Relaxed structures: Sr2TiPd3As4

One point defect at a time was put into Sr2TiPd3As4: Sr-on-Ti antisite; Pd-on-Ti antisite; Ti-on-Pd antisite (5-fold site). The perfect cell has 40 atoms. Its lattice was held, and the atoms relaxed.

Sr2TiPd3As4 (P-4m2), relaxed in PBEsol:
{"group": "P-4m2", "cell": {"a": 4.311, "c": 10.565}, "sites": [["As", "1c", 0.5, 0.5, 0.5], ["As", "1d", 0, 0, 0.5], ["As", "2g", 0, 0.5, 0.8671], ["Pd", "1b", 0.5, 0.5, 0], ["Pd", "2g", 0, 0.5, 0.6256], ["Sr", "2g", 0, 0.5, 0.2633], ["Ti", "1a", 0, 0, 0]]}

Sr2TiPd3As4 (P-4m2), relaxed in r2SCAN+rVV10:
{"group": "P-4m2", "cell": {"a": 4.34, "c": 10.601}, "sites": [["As", "1c", 0.5, 0.5, 0.5], ["As", "1d", 0, 0, 0.5], ["As", "2g", 0, 0.5, 0.8675], ["Pd", "1b", 0.5, 0.5, 0], ["Pd", "2g", 0, 0.5, 0.6244], ["Sr", "2g", 0, 0.5, 0.2648], ["Ti", "1a", 0, 0, 0]]}

A neutral Sr-on-Ti antisite in Sr2TiPd3As4 (P-4m2), 40-atom cell, relaxed in r2SCAN:
{"group": "I-4m2", "cell": {"a": 8.721, "c": 21.275}, "sites": [["As", "2c", 0, 0.5, 0.25], ["As", "2d", 0, 0.5, 0.75], ["As", "4e", 0, 0, 0.249], ["As", "8h", 0.2486, 0.2514, 0.75], ["As", "8i", 0, 0.249, 0.9325], ["As", "8i", 0, 0.2806, 0.4282], ["Pd", "8g", 0.2417, 0.2417, 0], ["Pd", "8i", 0, 0.2482, 0.309], ["Pd", "8i", 0, 0.251, 0.8112], ["Sr", "2b", 0, 0, 0.5], ["Sr", "8i", 0, 0.2481, 0.133], ["Sr", "8i", 0, 0.2533, 0.6334], ["Ti", "2a", 0, 0, 0], ["Ti", "4f", 0, 0.5, 0.0002]]}

A neutral Sr-on-Ti antisite in Sr2TiPd3As4 (P-4m2), 40-atom cell, relaxed in PBEsol:
{"group": "I-4m2", "cell": {"a": 8.622, "c": 21.131}, "sites": [["As", "2c", 0, 0.5, 0.25], ["As", "2d", 0, 0.5, 0.75], ["As", "4e", 0, 0, 0.2509], ["As", "8h", 0.2489, 0.2511, 0.25], ["As", "8i", 0, 0.2486, 0.432], ["As", "8i", 0, 0.2806, 0.9285], ["Pd", "8g", 0.242, 0.242, 0.5], ["Pd", "8i", 0, 0.2483, 0.8105], ["Pd", "8i", 0, 0.2509, 0.3121], ["Sr", "2a", 0, 0, 0], ["Sr", "8i", 0, 0.2476, 0.6322], ["Sr", "8i", 0, 0.2531, 0.1326], ["Ti", "2b", 0, 0, 0.5], ["Ti", "4f", 0, 0.5, 0.0007]]}

A neutral Sr-on-Ti antisite in Sr2TiPd3As4 (P-4m2), 40-atom cell, relaxed in r2SCAN+rVV10:
{"group": "I-4m2", "cell": {"a": 8.679, "c": 21.201}, "sites": [["As", "2c", 0, 0.5, 0.25], ["As", "2d", 0, 0.5, 0.75], ["As", "4e", 0, 0, 0.251], ["As", "8h", 0.2485, 0.2515, 0.25], ["As", "8i", 0, 0.249, 0.4323], ["As", "8i", 0, 0.2804, 0.9281], ["Pd", "8g", 0.2421, 0.2421, 0.5], ["Pd", "8i", 0, 0.2482, 0.8093], ["Pd", "8i", 0, 0.2511, 0.3116], ["Sr", "2a", 0, 0, 0], ["Sr", "8i", 0, 0.2479, 0.6329], ["Sr", "8i", 0, 0.2528, 0.133], ["Ti", "2b", 0, 0, 0.5], ["Ti", "4f", 0, 0.5, 0.5001]]}

A neutral Pd-on-Ti antisite in Sr2TiPd3As4 (P-4m2), 40-atom cell, relaxed in r2SCAN:
{"group": "I-4m2", "cell": {"a": 8.721, "c": 21.275}, "sites": [["As", "2c", 0, 0.5, 0.25], ["As", "2d", 0, 0.5, 0.75], ["As", "4e", 0, 0, 0.2505], ["As", "8h", 0.2473, 0.2526, 0.25], ["As", "8i", 0, 0.2492, 0.4336], ["As", "8i", 0, 0.263, 0.9322], ["Pd", "2a", 0, 0, 0], ["Pd", "8g", 0.2497, 0.2497, 0], ["Pd", "8i", 0, 0.2494, 0.8102], ["Pd", "8i", 0, 0.2528, 0.3122], ["Sr", "8i", 0, 0.241, 0.1265], ["Sr", "8i", 0, 0.2503, 0.6328], ["Ti", "2b", 0, 0, 0.5], ["Ti", "4f", 0, 0.5, 0.5014]]}

A neutral Pd-on-Ti antisite in Sr2TiPd3As4 (P-4m2), 40-atom cell, relaxed in PBEsol:
{"group": "I-4m2", "cell": {"a": 8.622, "c": 21.131}, "sites": [["As", "2c", 0, 0.5, 0.25], ["As", "2d", 0, 0.5, 0.75], ["As", "4e", 0, 0, 0.2501], ["As", "8h", 0.2484, 0.2516, 0.25], ["As", "8i", 0, 0.2497, 0.4329], ["As", "8i", 0, 0.2599, 0.9326], ["Pd", "2a", 0, 0, 0], ["Pd", "8g", 0.2493, 0.2493, 0.5], ["Pd", "8i", 0, 0.2495, 0.8121], ["Pd", "8i", 0, 0.2519, 0.3127], ["Sr", "8i", 0, 0.2427, 0.1266], ["Sr", "8i", 0, 0.2502, 0.6318], ["Ti", "2b", 0, 0, 0.5], ["Ti", "4f", 0, 0.5, 0.501]]}

A neutral Pd-on-Ti antisite in Sr2TiPd3As4 (P-4m2), 40-atom cell, relaxed in r2SCAN+rVV10:
{"group": "I-4m2", "cell": {"a": 8.679, "c": 21.201}, "sites": [["As", "2c", 0, 0.5, 0.25], ["As", "2d", 0, 0.5, 0.75], ["As", "4e", 0, 0, 0.2505], ["As", "8h", 0.2475, 0.2525, 0.25], ["As", "8i", 0, 0.2493, 0.4333], ["As", "8i", 0, 0.2623, 0.932], ["Pd", "2a", 0, 0, 0], ["Pd", "8g", 0.2495, 0.2495, 0], ["Pd", "8i", 0, 0.2493, 0.8107], ["Pd", "8i", 0, 0.2527, 0.3125], ["Sr", "8i", 0, 0.2414, 0.1266], ["Sr", "8i", 0, 0.2502, 0.6326], ["Ti", "2b", 0, 0, 0.5], ["Ti", "4f", 0, 0.5, 0.5014]]}

A neutral Ti-on-Pd antisite (5-fold site) in Sr2TiPd3As4 (P-4m2), 40-atom cell, relaxed in r2SCAN:
40
Lattice="0 8.7214 0 -8.7214 0 0 4.3607 4.3607 10.6376" pbc="T T T"
Pd -6.536 2.18 0.018
Pd -2.185 2.18 0.018
Ti 0 4.375 0.015
Ti 0 8.707 0.015
As -6.537 4.367 1.402
As -2.185 4.367 1.402
As -6.537 8.715 1.402
As -2.185 8.715 1.402
Sr 0 2.18 2.777
Sr -4.361 6.541 2.811
Sr -4.361 2.18 2.86
Sr 0 6.541 2.868
Pd -6.505 4.4 3.973
Pd -2.216 4.4 3.973
Pd -6.505 8.682 3.973
Pd -2.216 8.682 3.973
As -6.511 2.18 5.275
As -2.211 2.18 5.275
As 0 4.392 5.263
As 0 8.69 5.263
As -4.361 4.391 5.355
As -6.506 6.541 5.367
As -2.215 6.541 5.367
As -4.361 8.691 5.355
Ti 0 10.902 6.442
Pd -4.361 6.541 6.708
Pd 0 6.541 6.695
Pd -4.361 10.902 6.682
Sr -2.239 4.411 7.852
Sr 2.239 4.411 7.852
Sr -2.239 8.671 7.852
Sr 2.239 8.671 7.852
As 0 10.902 9.127
As -4.361 10.902 9.247
As -4.361 6.541 9.275
As 0 6.541 9.259
Ti 0 4.363 10.629
Ti 0 8.719 10.629
Pd -2.156 10.902 10.623
Pd 2.156 10.902 10.623

A neutral Ti-on-Pd antisite (5-fold site) in Sr2TiPd3As4 (P-4m2), 40-atom cell, relaxed in PBEsol:
40
Lattice="0 8.6222 0 -8.6222 0 0 4.3111 4.3111 10.5653" pbc="T T T"
Pd -6.463 2.156 0.015
Pd -2.159 2.156 0.015
Ti 0 4.323 0.013
Ti 0 8.61 0.013
As -6.463 4.314 1.403
As -2.159 4.314 1.403
As -6.463 8.619 1.403
As -2.159 8.619 1.403
Sr 0 2.156 2.744
Sr -4.311 2.156 2.816
Sr -4.311 6.467 2.771
Sr 0 6.467 2.822
Pd -6.431 4.347 3.931
Pd -2.191 4.347 3.931
Pd -6.431 8.587 3.931
Pd -2.191 8.587 3.931
As -6.436 2.156 5.238
As -2.187 2.156 5.238
As 0 4.343 5.221
As 0 8.59 5.221
As -4.311 4.334 5.317
As -6.437 6.467 5.329
As -2.185 6.467 5.329
As -4.311 8.599 5.317
Ti 0 10.778 6.431
Pd -4.311 10.778 6.646
Pd -4.311 6.467 6.677
Pd 0 6.467 6.651
Sr -2.208 4.354 7.819
Sr 2.208 4.354 7.819
Sr -2.208 8.579 7.819
Sr 2.208 8.579 7.819
As 0 10.778 9.082
As -4.311 6.467 9.198
As 0 6.467 9.18
As -4.311 10.778 9.175
Ti 0 4.314 10.56
Ti 0 8.62 10.56
Pd -2.138 10.778 10.558
Pd 2.138 10.778 10.558

A neutral Ti-on-Pd antisite (5-fold site) in Sr2TiPd3As4 (P-4m2), 40-atom cell, relaxed in r2SCAN+rVV10:
40
Lattice="0 8.6792 0 -8.6792 0 0 4.3396 4.3396 10.6007" pbc="T T T"
Pd -6.504 2.17 0.018
Pd -2.175 2.17 0.018
Ti 0 4.353 0.015
Ti 0 8.666 0.015
As -6.506 4.345 1.404
As -2.174 4.345 1.404
As -6.506 8.673 1.404
As -2.174 8.673 1.404
Sr -4.34 2.17 2.841
Sr 0 2.17 2.765
Sr -4.34 6.509 2.796
Sr 0 6.509 2.847
Pd -6.473 4.379 3.955
Pd -2.206 4.379 3.955
Pd -6.473 8.64 3.955
Pd -2.206 8.64 3.955
As 0 4.374 5.242
As 0 8.645 5.242
As -6.476 2.17 5.255
As -2.203 2.17 5.255
As -4.34 4.368 5.337
As -6.476 6.509 5.349
As -2.204 6.509 5.349
As -4.34 8.651 5.337
Ti 0 10.849 6.425
Pd -4.34 6.509 6.693
Pd 0 6.509 6.675
Pd -4.34 10.849 6.665
Sr -2.226 4.387 7.83
Sr 2.226 4.387 7.83
Sr -2.226 8.631 7.83
Sr 2.226 8.631 7.83
As 0 10.849 9.089
As -4.34 6.509 9.238
As 0 6.509 9.22
As -4.34 10.849 9.211
Ti 0 4.34 10.592
Ti 0 8.679 10.592
Pd -2.145 10.849 10.588
Pd 2.145 10.849 10.588
